Crystal record: Na6ZnSe3S (P63mc)

Na6ZnSe3S was built from Na6ZnSe4 (P63mc) by replacing 25% of the Se by S in an ordered pattern.

How was it computed?
We optimised the atoms and lattice with plane-wave r2SCAN in VASP, keeping the symmetry. We then ran the hybrid HSE06@PBE (GPAW) on the result. For comparison we relaxed it with PBEsol (Quantum ESPRESSO).

Computing times, on virtual CPUs of a shared server
Method | k-points | One run
r2SCAN (VASP) | 3×3×3 | not given
r2SCAN (GPAW) | 3×3×3 | 14 min on 8 CPUs
PBEsol (Quantum ESPRESSO) | 3×3×3 | not given
HSE06@PBE (GPAW) | 2×2×2 | 2.9 min on 6 CPUs
One run is the wall time to compute the 22-atom cell from scratch, at fixed geometry with those k-points, plus any analysis of its bands, orbitals and charges, which differs between methods.

The formation energy's elemental references include the S8 molecule.

Where are the atoms?
{"space_group": "P63mc (No. 186)", "abc_angstrom": [9.217, 9.217, 7.013], "angles": [90, 90, 120], "sites": [["Na", "6c", 0.3037, 0.1519, 0.0437], ["Na", "6c", 0.5325, 0.065, 0.3588], ["Zn", "2b", 0.3333, 0.6667, 0.2594], ["S", "2b", 0.6667, 0.3333, 0.0951], ["Se", "6c", 0.1872, 0.3745, 0.1392]]}

What does the calculation predict?
Band gap (eV): r2SCAN gives 2.51, HSE06@PBE gives 2.83, PBEsol gives 1.81
Formation energy (eV/atom): r2SCAN gives −1.225, PBEsol gives −1.006
Volume per atom (Å³): r2SCAN gives 23.45, PBEsol gives 23.42
Harmonic-mean electron mass (m_e): r2SCAN gives 0.246
Harmonic-mean hole mass (m_e): r2SCAN gives 0.69

In r2SCAN the gap is direct; the valence edge is mainly Se p and S p; the conduction edge is mainly Se s and Na s.

What is known of its stability?
At 0 K, the machine-learned potential PET-OMat-S finds no imaginary vibration in a supercell of 44 atoms.